Relaxed structures: SrCo2Ga5

In SrCo2Ga5, every Co atom was replaced by Fe, Ni or Ru. Each began in the structure of SrCo2Ga5, and the atoms and the lattice relaxed within its symmetry.

SrCo2Ga5 (Immm), relaxed in PBEsol:
{"group": "Immm", "cell": {"a": 3.96, "b": 6.859, "c": 9.936}, "sites": [["Co", "4j", 0, 0.5, 0.2271], ["Ga", "2d", 0, 0.5, 0], ["Ga", "8l", 0, 0.1942, 0.3375], ["Sr", "2a", 0, 0, 0]]}

SrCo2Ga5 (Immm), relaxed in HSE06:
{"group": "Immm", "cell": {"a": 4.028, "b": 6.861, "c": 10.101}, "sites": [["Co", "4j", 0, 0.5, 0.2216], ["Ga", "2d", 0, 0.5, 0], ["Ga", "8l", 0, 0.1932, 0.3304], ["Sr", "2a", 0, 0, 0]]}

SrCo2Ga5 (Immm), relaxed in HSE12s:
{"group": "Immm", "cell": {"a": 4.025, "b": 6.835, "c": 10.092}, "sites": [["Co", "4j", 0, 0.5, 0.2213], ["Ga", "2d", 0, 0.5, 0], ["Ga", "8l", 0, 0.193, 0.3302], ["Sr", "2a", 0, 0, 0]]}

SrFe2Ga5 (Immm), spin-polarized, relaxed in r2SCAN (doubtful):
{"group": "Immm", "cell": {"a": 4.033, "b": 7.046, "c": 10.218}, "sites": [["Fe", "4j", 0, 0.5, 0.2278], ["Ga", "2d", 0, 0.5, 0], ["Ga", "8l", 0, 0.1899, 0.3439], ["Sr", "2a", 0, 0, 0]]}

SrFe2Ga5 (Immm), spin-polarized, relaxed in HSE12s (doubtful):
{"group": "Immm", "cell": {"a": 4.105, "b": 7.358, "c": 10.329}, "sites": [["Fe", "4j", 0, 0.5, 0.2326], ["Ga", "2d", 0, 0.5, 0], ["Ga", "8l", 0, 0.188, 0.3507], ["Sr", "2a", 0, 0, 0]]}

SrNi2Ga5 (Immm), relaxed in r2SCAN:
{"group": "Immm", "cell": {"a": 4.002, "b": 6.955, "c": 9.854}, "sites": [["Ga", "2d", 0, 0.5, 0], ["Ga", "8l", 0, 0.192, 0.3389], ["Ni", "4j", 0, 0.5, 0.2304], ["Sr", "2a", 0, 0, 0]]}

SrNi2Ga5 (Immm), relaxed in HSE12s:
{"group": "Immm", "cell": {"a": 4.001, "b": 6.999, "c": 9.837}, "sites": [["Ga", "2d", 0, 0.5, 0], ["Ga", "8l", 0, 0.1915, 0.339], ["Ni", "4j", 0, 0.5, 0.2309], ["Sr", "2a", 0, 0, 0]]}

SrRu2Ga5 (Immm), relaxed in HSE06:
{"group": "Immm", "cell": {"a": 3.952, "b": 7.189, "c": 10.506}, "sites": [["Ga", "2d", 0, 0.5, 0], ["Ga", "8l", 0, 0.1981, 0.3454], ["Ru", "4j", 0, 0.5, 0.229], ["Sr", "2a", 0, 0, 0]]}

SrRu2Ga5 (Immm), relaxed in HSE12s:
{"group": "Immm", "cell": {"a": 3.954, "b": 7.178, "c": 10.486}, "sites": [["Ga", "2d", 0, 0.5, 0], ["Ga", "8l", 0, 0.1974, 0.3446], ["Ru", "4j", 0, 0.5, 0.2289], ["Sr", "2a", 0, 0, 0]]}

SrRu2Ga5 (Immm), held on the lattice of SrCo2Ga5, relaxed in PBEsol:
{"group": "Immm", "cell": {"a": 3.96, "b": 6.859, "c": 9.936}, "sites": [["Ga", "2d", 0, 0.5, 0], ["Ga", "8l", 0, 0.1938, 0.3551], ["Ru", "4j", 0, 0.5, 0.236], ["Sr", "2a", 0, 0, 0]]}

SrRu2Ga5 (Immm), held on the lattice of SrCo2Ga5, relaxed in r2SCAN:
{"group": "Immm", "cell": {"a": 4.018, "b": 6.862, "c": 10.074}, "sites": [["Ga", "2d", 0, 0.5, 0], ["Ga", "8l", 0, 0.1938, 0.3535], ["Ru", "4j", 0, 0.5, 0.2335], ["Sr", "2a", 0, 0, 0]]}

SrRu2Ga5 (Immm), held on the lattice of SrCo2Ga5, relaxed in HSE12s:
{"group": "Immm", "cell": {"a": 4.025, "b": 6.835, "c": 10.093}, "sites": [["Ga", "2d", 0, 0.5, 0], ["Ga", "8l", 0, 0.1944, 0.3513], ["Ru", "4j", 0, 0.5, 0.2322], ["Sr", "2a", 0, 0, 0]]}
